Relaxed structures: TaW2

In TaW2, a fraction x of the Ta atoms was replaced by Zr. Every composition used one cell of 12 atoms with 4 of these sites, and the atoms and the lattice relaxed.

ZrTa3W8 (P3m1), relaxed in HSE06:
{"group": "P3m1", "cell": {"a": 5.301, "c": 8.655}, "sites": [["Ta", "1b", "1/3", "2/3", 0.4434], ["Ta", "1c", "2/3", "1/3", 0.558], ["Ta", "1c", "2/3", "1/3", 0.9399], ["W", "1a", 0, 0, 0.5012], ["W", "1a", 0, 0, 0.9984], ["W", "3d", 0.1702, 0.3404, 0.7477], ["W", "3d", 0.3398, 0.1699, 0.2521], ["Zr", "1b", "1/3", "2/3", 0.0597]]}

Zr3TaW8 (P3m1), relaxed in HSE06:
{"group": "P3m1", "cell": {"a": 5.371, "c": 8.704}, "sites": [["Ta", "1a", 0, 0, 0.9407], ["W", "1b", "1/3", "2/3", 0.5004], ["W", "1b", "1/3", "2/3", 0.9995], ["W", "3d", 0.1639, 0.3277, 0.2471], ["W", "3d", 0.5027, 0.0054, 0.7524], ["Zr", "1a", 0, 0, 0.5621], ["Zr", "1c", "2/3", "1/3", 0.0589], ["Zr", "1c", "2/3", "1/3", 0.4399]]}
